Relaxed structures: La2Ni2AsP

In La2Ni2AsP, a fraction x of the P atoms was replaced by Sb. Every composition used one cell of 12 atoms with 2 of these sites, and the atoms and the lattice relaxed.

La2Ni2AsP (Amm2), relaxed in r2SCAN (our DFT code):
{"group": "Amm2", "cell": {"a": 8.26, "b": 4.085, "c": 7.064}, "sites": [["As", "2b", 0.5, 0, 0.6666], ["La", "4c", 0.244, 0, 0], ["Ni", "2a", 0, 0, 0.6671], ["Ni", "2b", 0.5, 0, 0.3327], ["P", "2a", 0, 0, 0.3335]]}

La2Ni2AsP (Amm2), relaxed in PBEsol (our DFT code):
{"group": "Amm2", "cell": {"a": 8.135, "b": 4.048, "c": 7.001}, "sites": [["As", "2b", 0.5, 0, 0.6666], ["La", "4c", 0.244, 0, 0], ["Ni", "2a", 0, 0, 0.6671], ["Ni", "2b", 0.5, 0, 0.3328], ["P", "2a", 0, 0, 0.3335]]}

La2Ni2AsP (Amm2), relaxed in vdW-DF2 (VASP):
{"group": "Amm2", "cell": {"a": 8.371, "b": 4.241, "c": 7.334}, "sites": [["As", "2b", 0.5, 0, 0.6668], ["La", "4c", 0.2434, 0, 0], ["Ni", "2a", 0, 0, 0.6671], ["Ni", "2b", 0.5, 0, 0.3328], ["P", "2a", 0, 0, 0.3333]]}

La2Ni2AsP (Amm2), relaxed in HSE06 (our DFT code):
{"group": "Amm2", "cell": {"a": 8.048, "b": 4.115, "c": 7.126}, "sites": [["As", "2b", 0.5, 0, 0.6668], ["La", "4c", 0.2453, 0, 0], ["Ni", "2a", 0, 0, 0.6667], ["Ni", "2b", 0.5, 0, 0.3333], ["P", "2a", 0, 0, 0.3331]]}

La4Ni4As2SbP (Imm2), relaxed in PBEsol (our DFT code):
{"group": "Imm2", "cell": {"a": 4.121, "b": 16.392, "c": 7.213}, "sites": [["As", "4d", 0, 0.2459, 0.6689], ["La", "4d", 0, 0.1302, 0.0123], ["La", "4d", 0, 0.3754, 0.9899], ["Ni", "2a", 0, 0, 0.6356], ["Ni", "2b", 0, 0.5, 0.6874], ["Ni", "4d", 0, 0.252, 0.3365], ["P", "2a", 0, 0, 0.3268], ["Sb", "2b", 0, 0.5, 0.335]]}

La4Ni4As2SbP (Imm2), relaxed in vdW-DF2 (VASP):
{"group": "Imm2", "cell": {"a": 4.315, "b": 16.878, "c": 7.584}, "sites": [["As", "4d", 0, 0.2465, 0.3301], ["La", "4d", 0, 0.1303, 0.9872], ["La", "4d", 0, 0.3764, 0.0101], ["Ni", "2a", 0, 0, 0.3702], ["Ni", "2b", 0, 0.5, 0.3108], ["Ni", "4d", 0, 0.2507, 0.6621], ["P", "2a", 0, 0, 0.6749], ["Sb", "2b", 0, 0.5, 0.665]]}

La4Ni4As2SbP (Imm2), relaxed in HSE06 (our DFT code):
{"group": "Imm2", "cell": {"a": 4.193, "b": 16.254, "c": 7.326}, "sites": [["As", "4d", 0, 0.2467, 0.3315], ["La", "4d", 0, 0.13, 0.9875], ["La", "4d", 0, 0.3761, 0.0105], ["Ni", "2a", 0, 0, 0.3632], ["Ni", "2b", 0, 0.5, 0.3132], ["Ni", "4d", 0, 0.2522, 0.664], ["P", "2a", 0, 0, 0.6717], ["Sb", "2b", 0, 0.5, 0.665]]}

La2Ni2AsSb (Amm2), relaxed in r2SCAN (our DFT code):
{"group": "Amm2", "cell": {"a": 8.434, "b": 4.279, "c": 7.394}, "sites": [["As", "2b", 0.5, 0, 0.6664], ["La", "4c", 0.263, 0, 0.9999], ["Ni", "2a", 0, 0, 0.6675], ["Ni", "2b", 0.5, 0, 0.3327], ["Sb", "2a", 0, 0, 0.3335]]}

La2Ni2AsSb (Amm2), relaxed in PBEsol (our DFT code):
{"group": "Amm2", "cell": {"a": 8.272, "b": 4.245, "c": 7.337}, "sites": [["As", "2b", 0.5, 0, 0.6665], ["La", "4c", 0.2628, 0, 0.9999], ["Ni", "2a", 0, 0, 0.6674], ["Ni", "2b", 0.5, 0, 0.3328], ["Sb", "2a", 0, 0, 0.3335]]}

La2Ni2AsSb (Amm2), relaxed in vdW-DF2 (VASP):
{"group": "Amm2", "cell": {"a": 8.554, "b": 4.443, "c": 7.686}, "sites": [["As", "2b", 0.5, 0, 0.6667], ["La", "4c", 0.262, 0, 0], ["Ni", "2a", 0, 0, 0.667], ["Ni", "2b", 0.5, 0, 0.3331], ["Sb", "2a", 0, 0, 0.3333]]}

La2Ni2AsSb (Amm2), relaxed in HSE06 (our DFT code):
{"group": "Amm2", "cell": {"a": 8.237, "b": 4.301, "c": 7.449}, "sites": [["As", "2b", 0.5, 0, 0.6668], ["La", "4c", 0.2612, 0, 0], ["Ni", "2a", 0, 0, 0.6666], ["Ni", "2b", 0.5, 0, 0.3333], ["Sb", "2a", 0, 0, 0.3332]]}
